TaNb6Au (Pm-3)

TaNb6Au was modelled from TaNb6Pd (Pm-3) by replacing Pd by Au.

The DFT code relaxed the cell in r2SCAN, with the DFT code's soft PAW datasets, plane waves to 500 eV, Gaussian smearing of 0.1 eV. A copy was also relaxed with the hybrid HSE06, PBEsol and the machine-learned potential MACE-MPA-0.

Computing times, on virtual CPUs of a shared AMD EPYC server
Method | k-points | One run
r2SCAN | 7×7×7 | 28 s on 1 CPU
PBEsol | 7×7×7 | 14 s on 1 CPU
r2SCAN+SOC | 7×7×7 | 63 s on 1 CPU
HSE06 | 6×6×6 | 54 s on 4 CPUs
MACE-MPA-0 | n/a | under 1 s on 1 CPU
One run is the wall time to compute the 8-atom cell from scratch, at fixed geometry with those k-points, plus any analysis of its bands, orbitals and charges, which differs between methods.

HSE06 tends to make a metal's bands too wide and its moments too large, so a GGA is often nearer to measurement. The density of states is a broadened average over interpolated bands, and can be 20% or more from the value at the Fermi level itself. A review of the runs doubts the density of states, as the average over energy may be far from the value at the Fermi level itself, and can even change the other way.

{"space_group": "Pm-3 (No. 200)", "abc_angstrom": [5.249, 5.249, 5.249], "angles": [90, 90, 90], "sites": [["Nb", "6f", 0, 0.5, 0.2473], ["Au", "1b", 0.5, 0.5, 0.5], ["Ta", "1a", 0, 0, 0]]}

Property | r2SCAN | HSE06 | PBEsol | MACE-MPA-0
Formation energy (eV/atom) | −0.081 | −0.083 | −0.070 | −0.048
Volume per atom (Å³) | 18.08 | 17.94 | 17.63 | 18.23
Bulk modulus (GPa) | n/a | 195 | 195 | 168
Density of states at E_F (states/eV per atom) | 1.28 | 1.09 | 1.33 | n/a
Shear modulus (GPa) | n/a | 68 | 70 | 59
Debye temperature from elasticity (K) | n/a | 321 | 324 | 299
Highest phonon at Γ (cm⁻¹) | n/a | 251 | 258 | 188

It has no band gap in r2SCAN, and the states at the Fermi level are mainly Nb d. It has none in HSE06 either.

At 0 K, r2SCAN finds no imaginary vibration in a supercell of 64 atoms.